Relaxed structures: TiWCo8Al2

One point defect at a time was put into TiWCo8Al2: Al vacancy (next to 3 Al, 12 Co and 1 Ti); Co vacancy (site 1 of 4); Co vacancy (site 4 of 4). The perfect cell has 36 atoms. Its lattice was held, and the atoms relaxed.

TiWCo8Al2 (P3m1), spin-polarized, relaxed in r2SCAN:
{"group": "P3m1", "cell": {"a": 4.707, "c": 7.599}, "sites": [["Al", "1b", "1/3", "2/3", 0.4407], ["Al", "1c", "2/3", "1/3", 0.5628], ["Co", "1a", 0, 0, 0.4997], ["Co", "1a", 0, 0, 0.9992], ["Co", "3d", 0.1713, 0.3427, 0.748], ["Co", "3d", 0.343, 0.1715, 0.2517], ["Ti", "1b", "1/3", "2/3", 0.0644], ["W", "1c", "2/3", "1/3", 0.9339]]}

A neutral Al vacancy (next to 3 Al, 12 Co and 1 Ti) in TiWCo8Al2 (P3m1), 36-atom cell, spin-polarized, relaxed in r2SCAN:
{"group": "P31m", "cell": {"a": 8.153, "c": 7.599}, "sites": [["Al", "2b", "1/3", "2/3", 0.4413], ["Al", "3c", 0, 0.3169, 0.5569], ["Co", "3c", 0, 0.4924, 0.252], ["Co", "3c", 0, 0.6628, 0.4998], ["Co", "3c", 0, 0.6648, 0.9998], ["Co", "3c", 0, 0.8388, 0.7514], ["Co", "6d", 0.1648, 0.3355, 0.2507], ["Co", "6d", 0.1703, 0.6652, 0.747], ["Ti", "1a", 0, 0, 0.0892], ["Ti", "2b", "1/3", "2/3", 0.059], ["W", "3c", 0, 0.3279, 0.9334]]}

A neutral Al vacancy (next to 3 Al, 12 Co and 1 Ti) in TiWCo8Al2 (P3m1), 36-atom cell, spin-polarized, relaxed in PBEsol:
{"group": "P31m", "cell": {"a": 8.008, "c": 7.487}, "sites": [["Al", "2b", "1/3", "2/3", 0.4464], ["Al", "3c", 0, 0.3014, 0.5478], ["Co", "3c", 0, 0.4955, 0.254], ["Co", "3c", 0, 0.6603, 0.001], ["Co", "3c", 0, 0.6617, 0.4992], ["Co", "3c", 0, 0.8371, 0.7614], ["Co", "6d", 0.1656, 0.337, 0.2457], ["Co", "6d", 0.1698, 0.667, 0.7506], ["Ti", "1a", 0, 0, 0.1011], ["Ti", "2b", "1/3", "2/3", 0.0759], ["W", "3c", 0, 0.3327, 0.9143]]}

A neutral Co vacancy (site 1 of 4) in TiWCo8Al2 (P3m1), 36-atom cell, spin-polarized, relaxed in r2SCAN (doubtful: the result may have an error that comes from the set-up or the analysis):
{"group": "P31m", "cell": {"a": 8.153, "c": 7.599}, "sites": [["Al", "3c", 0, 0.3395, 0.4374], ["Al", "3c", 0, 0.6595, 0.5659], ["Co", "1a", 0, 0, 0.9997], ["Co", "2b", "1/3", "2/3", 0.4995], ["Co", "2b", "1/3", "2/3", 0.9991], ["Co", "3c", 0, 0.1648, 0.7228], ["Co", "3c", 0, 0.8347, 0.2782], ["Co", "6d", 0.1616, 0.6693, 0.2515], ["Co", "6d", 0.1621, 0.4924, 0.7489], ["Ti", "3c", 0, 0.3273, 0.0652], ["W", "3c", 0, 0.6694, 0.9309]]}

A neutral Co vacancy (site 1 of 4) in TiWCo8Al2 (P3m1), 36-atom cell, spin-polarized, relaxed in PBEsol (doubtful: the result may have an error that comes from the set-up or the analysis):
{"group": "P31m", "cell": {"a": 8.008, "c": 7.487}, "sites": [["Al", "3c", 0, 0.3348, 0.4413], ["Al", "3c", 0, 0.6644, 0.5564], ["Co", "1a", 0, 0, 0.0066], ["Co", "2b", "1/3", "2/3", 0.497], ["Co", "2b", "1/3", "2/3", 0.9984], ["Co", "3c", 0, 0.1681, 0.7565], ["Co", "3c", 0, 0.8335, 0.2645], ["Co", "6d", 0.1641, 0.6696, 0.2473], ["Co", "6d", 0.1642, 0.496, 0.7491], ["Ti", "3c", 0, 0.332, 0.0743], ["W", "3c", 0, 0.6635, 0.9152]]}

A neutral Co vacancy (site 4 of 4) in TiWCo8Al2 (P3m1), 36-atom cell, spin-polarized, relaxed in r2SCAN:
35
Lattice="0 0 -7.5988 7.061 4.0767 0 7.061 -4.0767 0" pbc="T T T"
Ti 11.791 1.303 -7.118
Ti 2.379 1.373 -7.066
Ti 7.024 1.407 -7.118
Co 7.071 -2.671 -5.693
Co 1.222 -0.694 -5.693
Co 3.517 -0.691 -5.702
Co 5.921 -0.671 -5.675
Co 8.221 -0.685 -5.702
Co 10.645 -0.693 -5.677
Co 4.722 1.413 -5.677
Co 9.441 1.386 -5.675
Co 5.883 3.396 -5.67
Al 2.349 1.356 -4.254
Al 4.747 -2.722 -4.248
Al 7.078 1.396 -4.248
Co 4.668 0.032 -3.763
Co 9.423 -0.05 -3.763
Co 0.119 0.069 -3.748
Al 7.013 -1.31 -3.343
Al 4.714 2.721 -3.319
Al 9.433 2.651 -3.343
Co 5.964 -3.314 -1.912
Co 9.158 -1.559 -1.901
Co 4.688 -1.418 -1.926
Co 3.228 0.557 -1.901
Co 10.652 0.583 -1.921
Co 8.176 0.692 -1.926
Co 5.832 0.78 -1.921
Co 7.173 2.745 -1.912
W 7.022 -1.293 -0.484
W 4.708 2.718 -0.546
W 9.452 2.651 -0.484
Co 0.134 0.078 -0.082
Co 4.704 0.01 -0.043
Co 9.422 -0.008 -0.043

A neutral Co vacancy (site 4 of 4) in TiWCo8Al2 (P3m1), 36-atom cell, spin-polarized, relaxed in PBEsol:
35
Lattice="0 0 -7.4866 6.9349 4.0039 0 6.9349 -4.0039 0" pbc="T T T"
Ti 2.324 1.342 -6.911
Ti 6.929 1.347 -6.904
Ti 11.566 1.324 -6.904
Co 5.813 3.356 -5.741
Co 6.951 -2.625 -5.593
Co 1.202 -0.676 -5.593
Co 3.453 -0.677 -5.625
Co 5.8 -0.663 -5.631
Co 8.075 -0.675 -5.625
Co 10.456 -0.668 -5.594
Co 4.65 1.381 -5.594
Co 9.261 1.351 -5.631
Al 4.639 -2.673 -4.16
Al 2.306 1.332 -4.194
Al 6.94 1.35 -4.16
Co 9.224 -0.059 -3.737
Co 0.057 0.033 -3.704
Co 4.561 0.01 -3.737
Al 6.9 -1.297 -3.325
Al 9.262 2.62 -3.325
Al 4.62 2.667 -3.335
Co 9.049 -1.513 -1.856
Co 10.464 0.536 -1.881
Co 3.214 0.585 -1.856
Co 5.697 0.786 -1.881
Co 5.866 -3.267 -1.842
Co 4.589 -1.369 -1.832
Co 8.044 0.655 -1.832
Co 7.039 2.71 -1.842
W 6.859 -1.261 -0.584
W 9.273 2.567 -0.584
W 4.657 2.689 -0.593
Co 0.232 0.134 -0.072
Co 9.269 -0.077 0
Co 4.568 0.058 0
